Hexagonal Y3CBi from first principles

The starting structure is a calculated one from the Alexandria database (agm003052555).

Method
Structure relaxed by r2SCAN in our DFT code. Also run on that structure: the hybrid HSE06 (our DFT code). Relaxed separately: PBEsol (our DFT code) and the machine-learned potential SevenNet-l3i5.

Computing times, on virtual CPUs of a shared AMD EPYC server
Method | k-points | One run
r2SCAN (our DFT code) | 5×5×5 | 28 s on 1 CPU
r2SCAN (VASP) | 5×5×5 | not given
PBEsol (our DFT code) | 5×5×5 | 18 s on 1 CPU
MVS (VASP) | 5×5×5 | not given
r2SCAN+SOC (our DFT code) | 5×5×5 | 38 s on 2 CPUs
HSE06 (our DFT code) | 5×5×5 | 51 s on 4 CPUs
HSEsol (our DFT code) | 5×5×5 | 46 s on 4 CPUs
SevenNet-l3i5 | n/a | under 1 s on 1 CPU
One run is the wall time to compute the 10-atom cell from scratch, at fixed geometry with those k-points, plus any analysis of its bands, orbitals and charges, which differs between methods.

The formation energy's elemental references include diamond-cubic C. HSE06 tends to make a metal's bands too wide and its moments too large, so a GGA is often nearer to measurement. The density of states is a broadened average over interpolated bands, and can be 20% or more from the value at the Fermi level itself.

Structure
data_Y3CBi
_symmetry_space_group_name_H-M 'P63/mmc'
_symmetry_Int_Tables_number 194
_cell_length_a 6.817
_cell_length_b 6.817
_cell_length_c 6.085
_cell_angle_alpha 90
_cell_angle_beta 90
_cell_angle_gamma 120
loop_
_atom_site_label
_atom_site_fract_x
_atom_site_fract_y
_atom_site_fract_z
C1 0 0 0
Y1 0.318 0.159 0.25
Bi1 0.3333 0.6667 0.25

Properties
Property | r2SCAN | HSE06 | PBEsol | SevenNet-l3i5
Formation energy (eV/atom) | −0.693 | n/a | −0.610 | −0.648
Volume per atom (Å³) | 24.49 | n/a | 23.37 | 25.14
Bulk modulus (GPa) | n/a | n/a | 55 | 60
Density of states at E_F (states/eV per atom) | 0.98 | 0.84 | 1.05 | n/a
Shear modulus (GPa) | n/a | n/a | 22 | 10
Highest phonon at Γ (cm⁻¹) | n/a | n/a | 622 | 494

It has no band gap in r2SCAN, and the states at the Fermi level are mainly Y d. It has none in HSE06 or HSEsol either.

Stability
At 0 K, PBEsol finds no imaginary vibration at the zone centre.